Relaxed structures: GeSb4Te7

Biaxial strain was applied to GeSb4Te7 in the (0001) plane. Positive strain is tensile. Indices refer to the conventional cell of the ordered crystal (P-3m1). The atoms and the rest of the lattice relaxed, so that the only stress is the imposed one.

GeSb4Te7 (P-3m1), -1.5% biaxial strain in the (0001) plane, relaxed in rev-vdW-DF2 (VASP):
{"group": "P-3m1", "cell": {"a": 4.238, "c": 24.046}, "sites": [["Ge", "1b", 0, 0, 0.5], ["Sb", "2d", "1/3", "2/3", 0.0837], ["Sb", "2d", "1/3", "2/3", 0.3446], ["Te", "1a", 0, 0, 0], ["Te", "2c", 0, 0, 0.2718], ["Te", "2d", "1/3", "2/3", 0.5709], ["Te", "2d", "1/3", "2/3", 0.8433]]}

GeSb4Te7 (P-3m1), +1.5% biaxial strain in the (0001) plane, relaxed in rev-vdW-DF2 (VASP):
{"group": "P-3m1", "cell": {"a": 4.367, "c": 23.274}, "sites": [["Ge", "1b", 0, 0, 0.5], ["Sb", "2d", "1/3", "2/3", 0.0842], ["Sb", "2d", "1/3", "2/3", 0.3435], ["Te", "1a", 0, 0, 0], ["Te", "2c", 0, 0, 0.2706], ["Te", "2d", "1/3", "2/3", 0.5716], ["Te", "2d", "1/3", "2/3", 0.8426]]}

GeSb4Te7 (P-3m1), +3% biaxial strain in the (0001) plane, relaxed in rev-vdW-DF2 (VASP):
{"group": "P-3m1", "cell": {"a": 4.432, "c": 22.907}, "sites": [["Ge", "1b", 0, 0, 0.5], ["Sb", "2d", "1/3", "2/3", 0.0845], ["Sb", "2d", "1/3", "2/3", 0.3429], ["Te", "1a", 0, 0, 0], ["Te", "2c", 0, 0, 0.2701], ["Te", "2d", "1/3", "2/3", 0.5719], ["Te", "2d", "1/3", "2/3", 0.8425]]}

GeSb4Te7 (P-3m1), +3% biaxial strain in the (0001) plane, other dimensions held, relaxed in rev-vdW-DF2 (VASP):
{"group": "P-3m1", "cell": {"a": 4.432, "c": 23.673}, "sites": [["Ge", "1b", 0, 0, 0.5], ["Sb", "2d", "1/3", "2/3", 0.083], ["Sb", "2d", "1/3", "2/3", 0.3453], ["Te", "1a", 0, 0, 0], ["Te", "2c", 0, 0, 0.2744], ["Te", "2d", "1/3", "2/3", 0.5708], ["Te", "2d", "1/3", "2/3", 0.8458]]}
